Relaxed structures: LiAgTa2Te6

Films of LiAgTa2Te6 with (010) faces were cut to different thicknesses. Each has the bulk's composition, and bare surfaces. Indices refer to the conventional cell of the ordered crystal (C2/m). The in-plane lattice was held at the bulk's, and all atoms relaxed.

The (010) surface of LiAgTa2Te6 (C2/m), 3.7 Å film, relaxed in PBEsol:
20
Lattice="8.84 0 0 -0.2284 15.2649 0 0 0 14.8289" pbc="T T F"
Te 2.176 6.662 5.77
Te 6.436 8.603 5.77
Te 4.025 2.573 6.232
Te -0.01 2.747 6.164
Te 8.622 12.518 6.164
Te 4.587 12.692 6.232
Ta 2.252 4.587 7.314
Ag 4.306 7.632 7.313
Ta 6.359 10.678 7.314
Li 0 0 7.438
Li -0.114 7.632 7.391
Ag 4.42 0 7.516
Ta 6.474 3.045 7.515
Ta 2.138 12.22 7.515
Te 4.701 5.059 8.597
Te 3.91 10.206 8.597
Te 8.736 4.885 8.665
Te -0.124 10.38 8.665
Te 6.55 0.971 9.059
Te 2.061 14.294 9.059

The (010) surface of LiAgTa2Te6 (C2/m), 5.5 Å film, relaxed in PBEsol:
30
Lattice="8.84 0 0 -0.2284 15.2649 0 0 0 16.6577" pbc="T T F"
Te 2.148 6.037 6.078
Te 6.463 9.228 6.078
Li -0.114 7.632 6.216
Ag 4.306 7.632 6.331
Te 0.327 3.142 6.357
Te 4.031 3.145 6.409
Te 4.581 12.119 6.409
Te 8.284 12.123 6.357
Ta 6.603 3.799 7.056
Ta 2.009 11.466 7.056
Li 0 0 8.329
Ag 4.42 0 8.329
Te 6.644 1.298 8.329
Ta 2.131 4.432 8.329
Te 4.804 5.648 8.329
Te 8.287 5.716 8.329
Te 0.324 9.549 8.329
Te 3.807 9.617 8.329
Ta 6.481 10.832 8.329
Te 1.967 13.967 8.329
Ta 6.603 3.799 9.602
Ta 2.009 11.466 9.602
Te 4.031 3.145 10.249
Te 4.581 12.119 10.249
Te 0.327 3.142 10.301
Ag 4.306 7.632 10.327
Te 8.284 12.123 10.301
Li -0.114 7.632 10.442
Te 2.148 6.037 10.58
Te 6.463 9.228 10.58

The (010) surface of LiAgTa2Te6 (C2/m), 7.3 Å film, relaxed in PBEsol:
40
Lattice="8.84 0 0 -0.2284 15.2649 0 0 0 18.4866" pbc="T T F"
Te 3.965 2.503 6.24
Te 4.647 12.761 6.24
Te 0.198 2.525 6.268
Te 2.147 6.065 6.345
Te 6.464 9.2 6.345
Te 8.413 12.74 6.268
Ag 4.306 7.632 6.796
Li -0.114 7.632 7.029
Ag 4.42 0 7.17
Ta 6.52 2.846 7.313
Ta 2.092 12.419 7.313
Li 0 0 7.426
Ta 2.141 3.955 8.17
Ta 6.47 11.31 8.17
Te 8.144 4.945 8.29
Te 4.964 4.951 8.286
Te 0.467 10.32 8.29
Te 3.647 10.314 8.286
Te 6.549 0.814 8.97
Te 2.063 14.451 8.97
Te 2.177 6.819 9.517
Te 6.434 8.446 9.517
Te 0.582 2.687 10.197
Te 3.762 2.682 10.2
Te 4.85 12.583 10.2
Te 8.03 12.578 10.197
Ta 6.584 3.677 10.317
Ta 2.027 11.588 10.317
Li -0.114 7.632 11.06
Ta 2.206 4.786 11.174
Ta 6.405 10.478 11.174
Ag 4.306 7.632 11.317
Li 0 0 11.458
Ag 4.42 0 11.691
Te 6.578 1.568 12.141
Te 2.033 13.697 12.141
Te 4.761 5.129 12.247
Te 8.527 5.108 12.219
Te 3.851 10.136 12.247
Te 0.084 10.157 12.219
